Relaxed structures: Ag4Cu

Films of Ag4Cu with (001) faces were cut to different thicknesses. Each has the bulk's composition, and bare surfaces. The in-plane lattice was held at the bulk's, and all atoms relaxed.

Ag4Cu (Cmcm), relaxed in r2SCAN:
{"group": "Cmcm", "cell": {"a": 4.006, "b": 20.013, "c": 4.036}, "sites": [["Ag", "4c", 0, 0.1444, 0.25], ["Ag", "4c", 0, 0.2502, 0.75], ["Ag", "4c", 0, 0.3559, 0.25], ["Ag", "4c", 0, 0.4541, 0.75], ["Cu", "4c", 0, 0.0446, 0.75]]}

Ag4Cu (Cmcm), relaxed in PBEsol:
{"group": "Cmcm", "cell": {"a": 3.959, "b": 19.796, "c": 3.998}, "sites": [["Ag", "4c", 0, 0.1449, 0.25], ["Ag", "4c", 0, 0.2502, 0.75], ["Ag", "4c", 0, 0.3556, 0.25], ["Ag", "4c", 0, 0.4539, 0.75], ["Cu", "4c", 0, 0.0453, 0.75]]}

The (001) surface of Ag4Cu (Cmcm), 4.0 Å film, relaxed in r2SCAN:
10
Lattice="10.2055 -0.0018 0 -0.7857 3.9285 0 0 0 14.9991" pbc="T T F"
Ag 9.03 1.806 6.366
Ag 6.506 3.344 6.379
Ag 4.835 0.967 6.515
Ag 2.372 2.517 6.62
Cu 0.998 0.2 6.846
Cu 8.422 3.727 8.153
Ag 7.047 1.409 8.379
Ag 4.585 2.96 8.484
Ag 2.914 0.583 8.62
Ag 0.39 2.121 8.633

The (001) surface of Ag4Cu (Cmcm), 4.0 Å film, relaxed in PBEsol:
10
Lattice="10.0946 0.0003 0 -0.7764 3.8819 0 0 0 14.9991" pbc="T T F"
Ag 8.918 1.783 6.385
Ag 6.437 3.306 6.395
Ag 4.789 0.958 6.522
Ag 2.359 2.49 6.622
Cu 0.986 0.197 6.827
Cu 8.333 3.685 8.172
Ag 6.959 1.392 8.377
Ag 4.529 2.924 8.477
Ag 2.881 0.576 8.604
Ag 0.401 2.099 8.615

The (001) surface of Ag4Cu (Cmcm), 6.0 Å film, relaxed in r2SCAN:
15
Lattice="10.2055 -0.0018 0 -0.7857 3.9285 0 0 0 16.9981" pbc="T T F"
Ag 4.903 0.981 6.471
Ag 8.936 1.787 6.482
Ag 2.41 2.525 6.454
Ag 6.569 3.357 6.509
Cu 0.891 0.178 6.772
Ag 2.917 0.583 8.499
Ag 6.97 1.394 8.499
Ag 0.533 2.149 8.499
Ag 4.512 2.945 8.499
Cu 8.475 3.738 8.499
Cu 0.891 0.178 10.226
Ag 4.903 0.981 10.527
Ag 8.936 1.787 10.516
Ag 2.41 2.525 10.544
Ag 6.569 3.357 10.489

The (001) surface of Ag4Cu (Cmcm), 6.0 Å film, relaxed in PBEsol:
15
Lattice="10.0946 0.0003 0 -0.7764 3.8819 0 0 0 16.9981" pbc="T T F"
Ag 4.85 0.97 6.49
Ag 8.833 1.767 6.507
Ag 2.394 2.497 6.476
Ag 6.488 3.316 6.525
Cu 0.892 0.178 6.767
Ag 2.887 0.577 8.499
Ag 6.888 1.377 8.499
Ag 0.531 2.125 8.499
Ag 4.463 2.911 8.499
Cu 8.379 3.694 8.499
Cu 0.892 0.178 10.231
Ag 4.85 0.97 10.508
Ag 8.833 1.767 10.491
Ag 2.394 2.497 10.522
Ag 6.488 3.316 10.474

The (001) surface of Ag4Cu (Cmcm), 8.0 Å film, relaxed in r2SCAN:
20
Lattice="10.2055 -0.0018 0 -0.7857 3.9285 0 0 0 18.9972" pbc="T T F"
Ag 4.87 0.974 6.427
Ag 8.981 1.796 6.526
Ag 2.366 2.516 6.459
Ag 6.594 3.362 6.468
Cu 0.899 0.18 6.814
Ag 6.93 1.386 8.426
Ag 4.5 2.943 8.44
Ag 2.911 0.582 8.513
Cu 8.495 3.742 8.494
Ag 0.564 2.156 8.567
Ag 8.856 1.771 10.43
Cu 0.925 0.185 10.503
Ag 6.509 3.345 10.485
Ag 4.92 0.984 10.558
Ag 2.49 2.541 10.571
Cu 8.521 3.747 12.183
Ag 2.826 0.565 12.529
Ag 7.054 1.411 12.538
Ag 0.439 2.131 12.471
Ag 4.55 2.953 12.571

The (001) surface of Ag4Cu (Cmcm), 8.0 Å film, relaxed in PBEsol:
20
Lattice="10.0946 0.0003 0 -0.7764 3.8819 0 0 0 18.9972" pbc="T T F"
Ag 4.82 0.964 6.456
Ag 8.874 1.775 6.545
Ag 2.353 2.489 6.488
Ag 6.51 3.321 6.491
Cu 0.898 0.18 6.813
Ag 6.855 1.371 8.439
Ag 2.88 0.576 8.52
Ag 4.452 2.909 8.452
Cu 8.395 3.697 8.496
Ag 0.556 2.13 8.569
Ag 8.763 1.752 10.429
Cu 0.924 0.185 10.502
Ag 4.866 0.973 10.545
Ag 6.438 3.306 10.477
Ag 2.464 2.511 10.558
Cu 8.42 3.703 12.185
Ag 2.808 0.562 12.506
Ag 6.965 1.393 12.509
Ag 0.444 2.107 12.452
Ag 4.498 2.918 12.541
